Cubic LiEuHfWO6 from first principles

LiEuHfWO6 was derived from NaEuHfWO6 (F-43m) by replacing Na by Li.

Method
Structure relaxed by PBEsol in a DFT program. Relaxed separately: the machine-learned potential SevenNet-0.

Computing times, on virtual CPUs of a shared Intel Xeon (Granite Rapids) server
Method | k-points | One run
PBEsol | 7×7×7 | 2.5 min on 1 CPU
SevenNet-0 | n/a | under 1 s on 1 CPU
One run is the wall time to compute the 10-atom cell from scratch, at fixed geometry with those k-points, plus any analysis of its bands, orbitals and charges, which differs between methods.

A machine-learned potential finds that this structure, once disturbed, distorts and gains at least 81 meV per atom. The density of states is a broadened average over interpolated bands, and can be 20% or more from the value at the Fermi level itself. The orbitals' densities at the program's own Fermi level add up to more than the PBEsol density of states. Two such values in three are over 10% too low, and some by half. PBEsol often misses the gap of magnetic compounds like this one. PBEsol: Without U the 4f levels lie too near the Fermi level. Bulk LiEuHfWO6 was computed with parallel spins. At its relaxed geometry under PBEsol, the lower of two antiparallel starts ends within 15 meV per magnetic atom, so the true order is left open.

Structure
The crystal is cubic (F-43m). Its primitive cell in extended XYZ format, in Å:
10
Lattice="0 3.9843 3.9843 3.9843 0 3.9843 3.9843 3.9843 0" pbc="T T T"
O 2.047 3.984 3.984
O 5.922 3.984 3.984
O 3.984 2.047 3.984
O 3.984 5.922 3.984
O 3.984 3.984 2.047
O 3.984 3.984 5.922
Li 1.992 1.992 1.992
Eu 5.976 5.976 5.976
Hf 0 0 0
W 3.984 3.984 3.984

Stability
At 0 K, SevenNet-0 finds it unstable, with imaginary vibration at the zone centre (down to 201i cm⁻¹).

Properties
Property | PBEsol | SevenNet-0
Formation energy (eV/atom) | −2.697 | n/a
Spin moment per atom (μB) | 0.69 | n/a
Volume per atom (Å³) | 12.65 | 13.29
Density of states at E_F (states/eV per atom) | 0.30 | n/a

It has no band gap in PBEsol, and the states at the Fermi level are mainly Eu f and W d.